Sr2Ca2S3O (Imm2)

Sr2Ca2S3O was built from SrCaO2 (I41/amd) by replacing 75% of the O by S in an ordered pattern.

HSE06: hybrid DFT (VASP), gave the structure
r2SCAN: meta-GGA DFT (VASP), relaxed for itself
LMBJ: DFT with a model potential (VASP), at the HSE06 geometry

Computing times, on virtual CPUs of a shared Intel Xeon server
Method | k-points | One run
HSE06 (VASP) | 3×3×3 | 6.1 min on 12 CPUs
r2SCAN (VASP) | 7×7×7 | 3.8 min on 4 CPUs
LMBJ (VASP) | 7×7×7 | 6.1 min on 2 CPUs
One run is the wall time to compute the 8-atom cell from scratch, at fixed geometry with those k-points, plus any analysis of its bands, orbitals and charges, which differs between methods. Semilocal runs correct the energies, forces and stresses of HSE06 (VASP) for a coarse k-mesh, and a single run's time leaves them out.

A machine-learned potential finds that this structure, once disturbed, distorts and gains at least 25 meV per atom. The formation energy's elemental references include the S8 molecule. LMBJ is a local form of the modified Becke-Johnson model potential for band gaps. The HSE06 k-mesh is coarse, which can put its gap about 0.05 eV off.

The crystal is orthorhombic (Imm2). Its primitive cell in POSCAR format:
Sr2Ca2S3O
1.0
-2.898 2.8399 5.6375
2.898 -2.8399 5.6375
2.898 2.8399 -5.6375
S O Ca Sr
3 1 2 2
Direct
0.7584 0.7584 0
0.5072 0.0072 0.5
0.2439 0.2439 0
0.9911 0.4911 0.5
0.9992 0.9992 0
0.7829 0.2829 0.5
0.2185 0.7185 0.5
0.4988 0.4988 0

Property | HSE06 | r2SCAN | LMBJ
Band gap (eV) | 3.57 | 2.92 | 3.71
Formation energy (eV/atom) | −2.320 | −2.488 | n/a
Volume per atom (Å³) | 23.20 | 23.25 | n/a
Harmonic-mean electron mass (m_e) | n/a | 0.445 | 0.536
Harmonic-mean hole mass (m_e) | n/a | 0.86 | 0.97

In HSE06 the gap is direct; the valence edge is mainly S p; the conduction edge is mainly Ca d and Sr d.

At 0 K, PBEsol in the program VASP finds it unstable, with imaginary vibration at the zone centre (down to 171i cm⁻¹).